Relaxed structures: PtS2

A uniaxial stress strained PtS2 along [1-100]. Positive strain is tensile. The atoms and the rest of the lattice relaxed, so that the only stress is the imposed one.

PtS2 (P-3m1), -1.6% uniaxial strain along [1-100], relaxed in PBE+D3(BJ) (VASP):
{"group": "C2/m", "cell": {"a": 6.1, "b": 3.595, "c": 4.717, "beta": 90.69}, "sites": [["Pt", "2a", 0, 0, 0], ["S", "4i", 0.1669, 0.5, 0.258]]}

PtS2 (P-3m1), -1.6% uniaxial strain along [1-100], relaxed in LDA (SIESTA):
{"group": "C2/m", "cell": {"a": 6.071, "b": 3.579, "c": 4.504, "beta": 90.66}, "sites": [["Pt", "2a", 0, 0, 0], ["S", "4i", 0.1668, 0.5, 0.2696]]}

PtS2 (P-3m1), -0.8% uniaxial strain along [1-100], relaxed in PBE+D3(BJ) (VASP):
{"group": "C2/m", "cell": {"a": 6.15, "b": 3.587, "c": 4.691, "beta": 90.33}, "sites": [["Pt", "2a", 0, 0, 0], ["S", "4i", 0.1667, 0.5, 0.2581]]}

PtS2 (P-3m1), -0.8% uniaxial strain along [1-100], relaxed in LDA (SIESTA):
{"group": "C2/m", "cell": {"a": 6.12, "b": 3.571, "c": 4.479, "beta": 90.28}, "sites": [["Pt", "2a", 0, 0, 0], ["S", "4i", 0.1666, 0.5, 0.2697]]}

PtS2 (P-3m1), +0.8% uniaxial strain along [1-100], relaxed in PBE+D3(BJ) (VASP):
{"group": "C2/m", "cell": {"a": 6.249, "b": 3.571, "c": 4.646, "beta": 90.31}, "sites": [["Pt", "2a", 0, 0, 0], ["S", "4i", 0.1666, 0.5, 0.7418]]}

PtS2 (P-3m1), +0.8% uniaxial strain along [1-100], relaxed in LDA (SIESTA):
{"group": "C2/m", "cell": {"a": 6.219, "b": 3.554, "c": 4.439, "beta": 90.28}, "sites": [["Pt", "2a", 0, 0, 0], ["S", "4i", 0.1667, 0.5, 0.7304]]}

PtS2 (P-3m1), +1.6% uniaxial strain along [1-100], relaxed in PBE+D3(BJ) (VASP):
{"group": "C2/m", "cell": {"a": 6.299, "b": 3.563, "c": 4.626, "beta": 90.61}, "sites": [["Pt", "2a", 0, 0, 0], ["S", "4i", 0.1666, 0.5, 0.7419]]}

PtS2 (P-3m1), +1.6% uniaxial strain along [1-100], relaxed in LDA (GPAW):
{"group": "C2/m", "cell": {"a": 6.264, "b": 3.542, "c": 4.471, "beta": 90.58}, "sites": [["Pt", "2a", 0, 0, 0], ["S", "4i", 0.1666, 0.5, 0.7371]]}

PtS2 (P-3m1), +1.6% uniaxial strain along [1-100], relaxed in r2SCAN+rVV10 (VASP) (doubtful: it relaxed to a cell whose proportions differ from the given one's by over 8%):
{"group": "C2/m", "cell": {"a": 6.256, "b": 3.541, "c": 5.059, "beta": 90.65}, "sites": [["Pt", "2a", 0, 0, 0], ["S", "4i", 0.1664, 0.5, 0.7601]]}

PtS2 (P-3m1), +1.6% uniaxial strain along [1-100], other dimensions held, relaxed in PBE+D3(BJ) (VASP):
{"group": "C2/m", "cell": {"a": 6.298, "b": 3.579, "c": 4.669, "beta": 90.0}, "sites": [["Pt", "2a", 0, 0, 0], ["S", "4i", 0.1678, 0.5, 0.7447]]}

PtS2 (P-3m1), +1.6% uniaxial strain along [1-100], other dimensions held, relaxed in LDA (SIESTA):
{"group": "C2/m", "cell": {"a": 6.268, "b": 3.562, "c": 4.46, "beta": 90.0}, "sites": [["Pt", "2a", 0, 0, 0], ["S", "4i", 0.1677, 0.5, 0.7331]]}
